Relaxed structures: GeSb2Se2Te2

In a sheet of GeSb2Se2Te2, one Te atom in 8 (site 1 of 2) was replaced by P, As or Bi. All runs used one cell of 28 atoms, in which the atoms and the in-plane lattice relaxed.

A sheet of GeSb2Se2Te2, relaxed in rVV10:
28
Lattice="8.3603 0 0 -4.1802 7.2403 0 0 0 23.8705" pbc="T T F"
Te 0 0 6.442
Te 4.18 0 6.442
Te -2.09 3.62 6.442
Te 2.09 3.62 6.442
Sb 2.09 1.207 8.237
Sb 6.27 1.207 8.237
Sb 0 4.827 8.237
Sb 4.18 4.827 8.237
Se 0 2.413 10.114
Se 4.18 2.413 10.114
Se -2.09 6.034 10.114
Se 2.09 6.034 10.114
Sb 0 0 12.002
Sb 4.18 0 12.002
Sb -2.09 3.62 12.002
Sb 2.09 3.62 12.002
Te 2.09 1.207 13.807
Te 6.27 1.207 13.807
Te 0 4.827 13.807
Te 4.18 4.827 13.807
Ge 0 2.413 16.241
Ge 4.18 2.413 16.241
Ge -2.09 6.034 16.241
Ge 2.09 6.034 16.241
Se 0 0 17.446
Se 4.18 0 17.446
Se -2.09 3.62 17.446
Se 2.09 3.62 17.446

P substituting for Te (site 1 of 2) in a sheet of GeSb2Se2Te2, 1 in 8, spin-polarized, relaxed in rVV10:
28
Lattice="8.2687 0 0 -4.1344 7.1609 0 0 0 23.8705" pbc="T T F"
Te -2.067 3.58 6.421
Te 2.067 3.605 6.415
Te 0.022 7.148 6.415
Te 4.113 7.148 6.415
Sb 2.067 1.193 8.143
Sb 6.202 1.17 8.277
Sb 0.021 4.786 8.277
Sb 4.114 4.786 8.277
Se 2.067 5.967 10.045
Se 0.002 2.386 10.132
Se 4.132 2.386 10.132
Se -2.067 5.97 10.132
Sb -2.067 3.58 11.945
Sb 0.127 0.073 12.14
Sb 4.008 0.073 12.14
Sb 2.067 3.434 12.14
P 2.067 1.193 13.605
Te 6.202 1.221 13.855
Te -0.024 4.76 13.855
Te 4.158 4.76 13.855
Ge 0.013 2.38 16.18
Ge 4.121 2.38 16.18
Ge -2.067 5.982 16.18
Ge 2.067 5.967 16.228
Se -2.067 3.58 17.41
Se 0.009 0.005 17.455
Se 4.126 0.005 17.455
Se 2.067 3.571 17.455

As substituting for Te (site 1 of 2) in a sheet of GeSb2Se2Te2, 1 in 8, relaxed in rVV10:
28
Lattice="8.2844 0 0 -4.1422 7.1745 0 0 0 23.8705" pbc="T T F"
Te -2.071 3.587 6.413
Te 2.071 3.611 6.413
Te 0.02 7.163 6.413
Te 4.122 7.163 6.413
Sb 2.071 1.196 8.137
Sb 6.213 1.177 8.268
Sb 0.016 4.792 8.268
Sb 4.126 4.792 8.268
Se 2.071 5.979 10.02
Se 0 2.392 10.125
Se 4.142 2.392 10.125
Se -2.071 5.979 10.125
Sb -2.071 3.587 11.904
Sb 0.091 0.053 12.135
Sb 4.051 0.053 12.135
Sb 2.071 3.482 12.135
As 2.071 1.196 13.722
Te 6.213 1.228 13.843
Te -0.028 4.767 13.843
Te 4.17 4.767 13.843
Ge 0.021 2.379 16.196
Ge 4.121 2.379 16.196
Ge -2.071 6.003 16.196
Ge 2.071 5.979 16.22
Se -2.071 3.587 17.413
Se 0.008 0.004 17.463
Se 4.135 0.004 17.463
Se 2.071 3.578 17.463

Bi substituting for Te (site 1 of 2) in a sheet of GeSb2Se2Te2, 1 in 8, spin-polarized, relaxed in rVV10:
28
Lattice="8.3484 0 0 -4.1742 7.2299 0 0 0 23.8705" pbc="T T F"
Te -2.087 3.615 6.405
Te 2.087 3.62 6.419
Te 0.004 7.228 6.419
Te 4.17 7.228 6.419
Sb 2.087 1.205 8.171
Sb 6.261 1.196 8.239
Sb 0.008 4.825 8.239
Sb 4.166 4.825 8.239
Se 2.087 6.025 9.953
Se -0.009 2.415 10.106
Se 4.183 2.415 10.106
Se -2.087 6.015 10.106
Sb -2.087 3.615 11.883
Sb 0.024 0.014 12.067
Sb 4.151 0.014 12.067
Sb 2.087 3.588 12.067
Te 6.261 1.227 13.805
Te -0.019 4.809 13.805
Te 4.193 4.809 13.805
Bi 2.087 1.205 13.941
Ge 2.087 6.025 16.21
Ge 0.006 2.407 16.267
Ge 4.168 2.407 16.267
Ge -2.087 6.032 16.267
Se 0.003 0.002 17.47
Se 4.171 0.002 17.47
Se -2.087 3.615 17.475
Se 2.087 3.612 17.47
